Relaxed structures: MgHg2Zn2Te5

Films of MgHg2Zn2Te5 with (100) faces were cut to different thicknesses. Each has the bulk's composition, and bare surfaces. Indices refer to the conventional cell of the ordered crystal (I-4m2). The in-plane lattice was held at the bulk's, and all atoms relaxed.

MgHg2Zn2Te5 (I-4m2), relaxed in PBEsol:
{"group": "I-4m2", "cell": {"a": 4.463, "c": 31.682}, "sites": [["Hg", "4e", 0, 0, 0.3033], ["Mg", "2b", 0, 0, 0.5], ["Te", "2c", 0, 0.5, 0.25], ["Te", "4f", 0, 0.5, 0.0522], ["Te", "4f", 0, 0.5, 0.6431], ["Zn", "4e", 0, 0, 0.0979]]}

The (100) surface of MgHg2Zn2Te5 (I-4m2), 4.5 Å film, relaxed in HSE06:
20
Lattice="4.5056 0 0 0 31.9575 0 0 0 15.2316" pbc="T T F"
Te 0 1.543 6.035
Te 0 7.686 6.149
Te 0 20.272 6.322
Te 0 27.035 6.304
Te 0 14.203 6.519
Mg 2.253 0.385 7.055
Hg 2.253 6.449 7.201
Zn 2.253 13.126 7.384
Zn 2.253 19.314 7.352
Hg 2.253 25.807 7.366
Zn 0 29.105 7.847
Zn 0 3.335 7.88
Hg 0 9.828 7.866
Hg 0 22.427 8.031
Mg 0 16.364 8.177
Te 2.253 30.181 8.712
Te 2.253 4.293 8.909
Te 2.253 11.056 8.927
Te 2.253 23.665 9.083
Te 2.253 17.521 9.197

The (100) surface of MgHg2Zn2Te5 (I-4m2), 4.5 Å film, relaxed in PBEsol:
20
Lattice="4.4631 0 0 0 31.6825 0 0 0 15.2316" pbc="T T F"
Te 0 1.469 5.953
Te 0 7.581 6.298
Te 0 19.928 6.321
Te 0 14.161 6.366
Te 0 26.951 6.385
Mg 2.232 0.416 7.122
Hg 2.232 6.325 7.329
Zn 2.232 13.12 7.258
Zn 2.232 19.041 7.409
Hg 2.232 25.658 7.365
Zn 0 3.199 7.823
Hg 0 9.816 7.867
Hg 0 22.166 7.902
Zn 0 28.961 7.974
Mg 0 16.258 8.11
Te 2.232 11.11 8.847
Te 2.232 4.087 8.91
Te 2.232 23.422 8.934
Te 2.232 30.003 8.866
Te 2.232 17.31 9.279

The (100) surface of MgHg2Zn2Te5 (I-4m2), 4.5 Å film, relaxed in r2SCAN:
20
Lattice="4.4936 0 0 0 31.9919 0 0 0 15.2316" pbc="T T F"
Te 0 1.598 6.05
Te 0 7.667 6.098
Te 0 20.304 6.291
Te 0 27.032 6.317
Te 0 14.204 6.577
Mg 2.247 0.421 7.061
Hg 2.247 6.439 7.192
Zn 2.247 19.365 7.33
Zn 2.247 13.13 7.424
Hg 2.247 25.805 7.41
Hg 0 9.809 7.822
Zn 0 29.126 7.808
Zn 0 3.369 7.901
Hg 0 22.435 8.039
Mg 0 16.417 8.171
Te 2.247 30.2 8.654
Te 2.247 4.308 8.941
Te 2.247 11.036 8.915
Te 2.247 23.663 9.134
Te 2.247 17.594 9.181

The (100) surface of MgHg2Zn2Te5 (I-4m2), 6.7 Å film, relaxed in HSE06:
30
Lattice="4.5056 0 0 0 31.9575 0 0 0 17.4631" pbc="T T F"
Te 0 8.012 6.233
Te 0 14.286 6.333
Te 0 20.525 6.263
Te 0 1.678 6.365
Te 0 27.35 6.377
Mg 2.253 0.269 6.909
Hg 2.253 6.578 6.929
Zn 2.253 19.346 6.943
Zn 2.253 13.098 6.997
Hg 2.253 25.887 6.995
Zn 0 2.91 8.732
Te 2.253 4.455 8.732
Hg 0 9.33 8.732
Te 2.253 11.137 8.732
Mg 0 15.728 8.732
Te 2.253 17.429 8.732
Hg 0 21.91 8.732
Te 2.253 23.708 8.732
Zn 0 28.601 8.732
Te 2.253 30.148 8.732
Hg 2.253 6.578 10.534
Zn 2.253 13.098 10.466
Zn 2.253 19.346 10.52
Hg 2.253 25.887 10.468
Mg 2.253 0.269 10.554
Te 0 1.678 11.098
Te 0 14.286 11.13
Te 0 27.35 11.086
Te 0 8.012 11.23
Te 0 20.525 11.2

The (100) surface of MgHg2Zn2Te5 (I-4m2), 6.7 Å film, relaxed in PBEsol:
30
Lattice="4.4631 0 0 0 31.6825 0 0 0 17.4631" pbc="T T F"
Te 0 7.957 6.24
Te 0 14.148 6.331
Te 0 20.341 6.266
Te 0 1.707 6.368
Te 0 27.131 6.398
Mg 2.232 0.278 6.939
Hg 2.232 6.529 6.974
Zn 2.232 12.998 7.046
Zn 2.232 19.191 6.983
Hg 2.232 25.669 7.049
Zn 0 2.875 8.732
Te 2.232 4.394 8.732
Hg 0 9.235 8.732
Te 2.232 11.031 8.732
Mg 0 15.567 8.732
Te 2.232 17.278 8.732
Hg 0 21.682 8.732
Te 2.232 23.471 8.732
Zn 0 28.341 8.732
Te 2.232 29.859 8.732
Zn 2.232 12.998 10.417
Hg 2.232 25.669 10.414
Mg 2.232 0.278 10.524
Hg 2.232 6.529 10.489
Zn 2.232 19.191 10.48
Te 0 1.707 11.095
Te 0 14.148 11.132
Te 0 27.131 11.065
Te 0 7.957 11.223
Te 0 20.341 11.198

The (100) surface of MgHg2Zn2Te5 (I-4m2), 6.7 Å film, relaxed in r2SCAN:
30
Lattice="4.4936 0 0 0 31.9919 0 0 0 17.4631" pbc="T T F"
Te 0 8.03 6.219
Te 0 20.521 6.247
Te 0 14.294 6.34
Te 0 1.692 6.367
Te 0 27.402 6.39
Mg 2.247 0.274 6.911
Hg 2.247 6.59 6.953
Zn 2.247 13.128 7.031
Zn 2.247 19.369 6.959
Hg 2.247 25.925 7.033
Zn 0 2.904 8.732
Te 2.247 4.442 8.732
Hg 0 9.318 8.732
Te 2.247 11.157 8.732
Mg 0 15.749 8.732
Te 2.247 17.457 8.732
Hg 0 21.883 8.732
Te 2.247 23.709 8.732
Zn 0 28.641 8.732
Te 2.247 30.183 8.732
Zn 2.247 13.128 10.432
Hg 2.247 25.925 10.43
Hg 2.247 6.59 10.51
Zn 2.247 19.369 10.504
Mg 2.247 0.274 10.552
Te 0 1.692 11.096
Te 0 14.294 11.123
Te 0 27.402 11.073
Te 0 8.03 11.244
Te 0 20.521 11.216

The (100) surface of MgHg2Zn2Te5 (I-4m2), 8.9 Å film, relaxed in HSE06:
40
Lattice="4.5056 0 0 0 31.9575 0 0 0 19.6947" pbc="T T F"
Te 0 1.698 6.233
Te 0 7.998 6.152
Te 0 20.402 6.236
Te 0 27.324 6.274
Te 0 14.272 6.353
Mg 2.253 0.391 7.013
Hg 2.253 6.629 7.023
Zn 2.253 13.162 7.145
Zn 2.253 19.334 7.107
Hg 2.253 25.934 7.073
Hg 0 22.127 8.425
Zn 0 3.06 8.475
Hg 0 9.537 8.458
Zn 0 28.688 8.517
Mg 0 15.826 8.648
Te 2.253 30.188 8.718
Te 2.253 4.521 8.79
Te 2.253 23.802 8.817
Te 2.253 11.222 8.897
Te 2.253 17.48 8.942
Te 0 1.501 10.752
Te 0 27.201 10.797
Te 0 7.824 10.877
Te 0 20.5 10.905
Te 0 14.209 10.977
Mg 2.253 31.805 11.046
Zn 2.253 12.71 11.178
Zn 2.253 19.038 11.22
Hg 2.253 25.516 11.237
Hg 2.253 6.148 11.27
Zn 0 29.14 12.549
Zn 0 3.355 12.588
Hg 0 9.955 12.622
Mg 0 16.37 12.682
Hg 0 22.608 12.671
Te 2.253 30.251 13.341
Te 2.253 11.345 13.421
Te 2.253 4.423 13.459
Te 2.253 17.677 13.462
Te 2.253 23.977 13.543

The (100) surface of MgHg2Zn2Te5 (I-4m2), 8.9 Å film, relaxed in PBEsol:
40
Lattice="4.4631 0 0 0 31.6825 0 0 0 19.6947" pbc="T T F"
Te 0 1.721 6.239
Te 0 7.947 6.171
Te 0 20.213 6.26
Te 0 27.106 6.308
Te 0 14.123 6.35
Mg 2.232 0.432 7.106
Hg 2.232 6.59 7.065
Hg 2.232 25.722 7.134
Zn 2.232 13.051 7.188
Zn 2.232 19.182 7.16
Zn 0 3.031 8.476
Hg 0 9.442 8.492
Hg 0 21.9 8.464
Zn 0 28.433 8.54
Mg 0 15.673 8.64
Te 2.232 29.902 8.742
Te 2.232 4.468 8.797
Te 2.232 23.581 8.84
Te 2.232 11.125 8.916
Te 2.232 17.34 8.977
Te 0 1.499 10.718
Te 0 26.967 10.779
Te 0 7.74 10.855
Te 0 20.309 10.898
Te 0 14.061 10.952
Mg 2.232 31.515 11.054
Hg 2.232 6.059 11.23
Zn 2.232 12.591 11.155
Zn 2.232 18.872 11.219
Hg 2.232 25.283 11.202
Zn 0 3.341 12.535
Zn 0 28.893 12.507
Hg 0 9.881 12.561
Mg 0 16.273 12.588
Hg 0 22.431 12.63
Te 2.232 29.964 13.345
Te 2.232 4.372 13.435
Te 2.232 11.264 13.387
Te 2.232 17.562 13.456
Te 2.232 23.788 13.524

The (100) surface of MgHg2Zn2Te5 (I-4m2), 8.9 Å film, relaxed in r2SCAN:
40
Lattice="4.4936 0 0 0 31.9919 0 0 0 19.6947" pbc="T T F"
Te 0 8.005 6.135
Te 0 1.718 6.236
Te 0 20.391 6.221
Te 0 27.371 6.29
Te 0 14.27 6.365
Mg 2.247 0.404 7.02
Hg 2.247 6.638 7.057
Zn 2.247 19.357 7.121
Hg 2.247 25.974 7.128
Zn 2.247 13.182 7.175
Hg 0 9.555 8.432
Hg 0 22.133 8.403
Zn 0 3.058 8.479
Zn 0 28.73 8.518
Mg 0 15.843 8.651
Te 2.247 30.222 8.714
Te 2.247 4.507 8.801
Te 2.247 23.814 8.84
Te 2.247 11.247 8.912
Te 2.247 17.506 8.944
Te 0 1.51 10.751
Te 0 27.243 10.782
Te 0 7.818 10.855
Te 0 20.503 10.893
Te 0 14.226 10.981
Mg 2.247 31.839 11.044
Zn 2.247 12.734 11.176
Zn 2.247 19.054 11.216
Hg 2.247 6.137 11.292
Hg 2.247 25.551 11.263
Zn 0 29.177 12.519
Zn 0 3.361 12.574
Hg 0 9.978 12.567
Hg 0 22.634 12.638
Mg 0 16.4 12.675
Te 2.247 30.265 13.329
Te 2.247 11.375 13.405
Te 2.247 4.395 13.474
Te 2.247 17.714 13.459
Te 2.247 24.001 13.56
